Relaxed structures: GeSi5

In GeSi5, one Si atom in 20 (site 3 of 5) was replaced by Al, P or As. All runs used one cell of 24 atoms, in which the atoms and the lattice relaxed.

GeSi5 (P2/m), relaxed in PBE (VASP):
{"group": "P2/m", "cell": {"a": 6.751, "b": 3.898, "c": 9.532, "beta": 90.01}, "sites": [["Ge", "2n", 0.1673, 0.5, 0.2094], ["Si", "2m", 0.0035, 0, 0.8761], ["Si", "2m", 0.3338, 0, 0.7932], ["Si", "2m", 0.3342, 0, 0.5437], ["Si", "2n", 0.1675, 0.5, 0.4628], ["Si", "2n", 0.4963, 0.5, 0.8762]]}

Al substituting for Si (site 3 of 5) in GeSi5 (P2/m), 1 in 20, relaxed in PBE (VASP):
24
Lattice="-6.7601 3.9054 -0.0015 6.7601 3.9054 0.0015 -0.0021 3.9054 -9.6132" pbc="T T T"
Si 0.04 3.905 -8.469
Si 3.344 5.845 -8.411
Si -3.416 5.871 -8.412
Si 0.022 7.811 -8.432
Ge -1.124 5.839 -7.606
Si -4.523 7.811 -7.6
Si 2.256 7.811 -7.615
Ge -1.124 9.782 -7.606
Si 2.215 3.905 -5.25
Si -1.114 5.824 -5.202
Si 5.646 5.892 -5.2
Si 2.258 7.811 -5.228
Si 1.128 5.849 -4.453
Si -5.632 5.868 -4.455
Si -2.247 3.905 -4.391
Al -2.263 7.811 -4.356
Ge 1.135 1.953 -2.027
Si -2.26 3.905 -1.994
Ge 1.135 5.858 -2.027
Si 4.495 3.905 -1.922
Si -0.022 3.905 -1.19
Si -3.357 5.854 -1.159
Si 3.403 5.862 -1.157
Si -0.022 7.811 -1.194

P substituting for Si (site 3 of 5) in GeSi5 (P2/m), 1 in 20, relaxed in PBE (VASP):
24
Lattice="-6.7414 3.8998 -0.0146 6.7414 3.8998 0.0146 -0.0205 3.8998 -9.4554" pbc="T T T"
Si -3.41 5.837 -8.303
Si 3.331 5.862 -8.288
Si 0.011 7.8 -8.278
Si -0.007 3.9 -8.248
Ge -1.153 5.865 -7.47
Si -4.496 7.8 -7.535
Si 2.235 7.8 -7.499
Ge -1.153 9.734 -7.47
Si 2.221 3.9 -5.147
Si -1.135 5.834 -5.063
Si 2.243 7.8 -5.136
Si 5.606 5.865 -5.048
Si -5.614 5.837 -4.381
Si 1.127 5.862 -4.366
Si -2.281 3.9 -4.305
P -2.259 7.8 -4.333
Ge 1.122 1.952 -1.965
Si -2.252 3.9 -1.951
Si 4.498 3.9 -1.972
Ge 1.122 5.847 -1.965
Si -0.03 3.9 -1.17
Si 3.398 5.846 -1.192
Si -3.343 5.853 -1.207
Si -0.027 7.8 -1.175

As substituting for Si (site 3 of 5) in GeSi5 (P2/m), 1 in 20, relaxed in PBE (VASP):
24
Lattice="-6.7804 3.9025 -0.0065 6.7804 3.9025 0.0065 -0.0093 3.9025 -9.5091" pbc="T T T"
Si 0.011 3.902 -8.327
Si -3.425 5.848 -8.331
Si 3.356 5.859 -8.325
Si 0.023 7.805 -8.327
Si -4.531 7.805 -7.569
Ge -1.145 5.858 -7.533
Si 2.252 7.805 -7.543
Ge -1.145 9.752 -7.533
Si 2.167 3.902 -5.204
Si 2.266 7.805 -5.171
Si -1.096 5.782 -5.127
Si 5.685 5.925 -5.12
Si -5.641 5.84 -4.396
Si 1.139 5.867 -4.39
As -2.281 7.805 -4.356
Si -2.288 3.902 -4.323
Ge 1.135 1.956 -1.98
Si -2.257 3.902 -1.956
Ge 1.135 5.849 -1.98
Si 4.524 3.902 -1.9
Si -0.027 3.902 -1.174
Si -3.367 5.847 -1.184
Si 3.413 5.861 -1.177
Si -0.017 7.805 -1.185
